Magnetic moments of Sr3GaVO7 (I4mm)

The starting structure is that of Sr3MnFeO7 (I4mm), with Fe replaced by V, and Mn replaced by Ga.

VASP relaxed the atoms and the lattice in PBE+U, with PBE PAW potentials (O, V_pv, Ga_d, Sr_sv), a 520 eV cutoff, Gaussian smearing of 0.05 eV, U = 3.25 eV on V d and 6×6×6 k-points along the computed cell's own vectors. r2SCAN was run once at that geometry, with no U, from the same starting spins. The spins are collinear and spin–orbit coupling is left out, so no moment has an orbital part. An atom's moment is the part within a sphere round it, so the atoms' moments needn't add up to the cell's.

Computing times, on virtual CPUs of a shared Intel Xeon server
Method | k-points | Work | Runs | Total CPU time
PBE+U (VASP) | 6×6×6 | 1 cell of 12 atoms, relaxed | 8 | 3.8 h
r2SCAN (VASP) | 6×6×6 | 1 cell of 12 atoms, fixed geometry | 1 | 21 min
A total includes any relaxation, mostly from another method's geometry, and further runs for band edges, spin states, other properties or references, whose cells and meshes can differ.

A machine-learned potential finds that the relaxed structure, once disturbed, distorts and gains about 10 meV per atom or more. In a metal, r2SCAN tends to overstate moments. The PBE+U formation energy is against the pure elements, each relaxed by the same method but with no U on V. It includes the fitted corrections of Wang et al. (2021) that the Materials Project uses: −0.687 eV for each O and −1.700 eV for each V. In a test on known compounds, such values lay typically 0.05 eV per atom from measured enthalpies, and over 0.18 in one case of ten. It doesn't show whether the crystal is stable against other compounds.

Net spin moment of the 12-atom cell: PBE+U gives 0.00 μB, r2SCAN gives 0.01 μB
Formation energy: PBE+U gives −2.832 eV/atom
Volume: PBE+U gives 13.18 Å³ per atom

In PBE+U the state given has no atom with a moment of 0.1 μB or more, and no gap or one of under 0.1 eV. Its spins started with sizes of 3 μB on V. The crystal was first relaxed from a start with parallel spins, and two other patterns of signs were then tried at that geometry. Both ended with much the same moments as the first. An order that wasn't tried may lie lower. The relaxation kept the symmetry of the atoms and their starting spins. Any distortions of under 0.02 Å were then averaged out.

The crystal is tetragonal (I4mm). Its 12-atom cell in JSON:
{"lattice_angstrom": [[0.0, -3.8655, 0.0], [-3.8655, 0.0, 0.0], [1.9327, -1.9327, -10.5883]], "species": ["O", "O", "O", "O", "O", "O", "O", "V", "Ga", "Sr", "Sr", "Sr"], "fractional": [[0.3091, 0.6909, 0.3818], [0.6998, 0.3002, 0.6005], [0.4864, 0.5136, 0.0272], [0.3991, 0.1009, 0.2018], [0.8991, 0.6009, 0.2018], [0.5935, 0.9065, 0.813], [0.0935, 0.4065, 0.813], [0.4023, 0.5977, 0.1955], [0.6079, 0.3921, 0.7842], [0.814, 0.186, 0.372], [0.1845, 0.8155, 0.6311], [0.0109, 0.9891, 0.9781]]}

Spin moments in μB, in the same order of atoms:
PBE+U: 0.00 0.00 0.00 0.00 0.00 0.00 0.00 0.00 0.00 0.00 0.00 0.00
r2SCAN: 0.00 0.00 0.00 0.00 0.00 0.00 0.00 0.00 0.00 0.00 0.00 0.00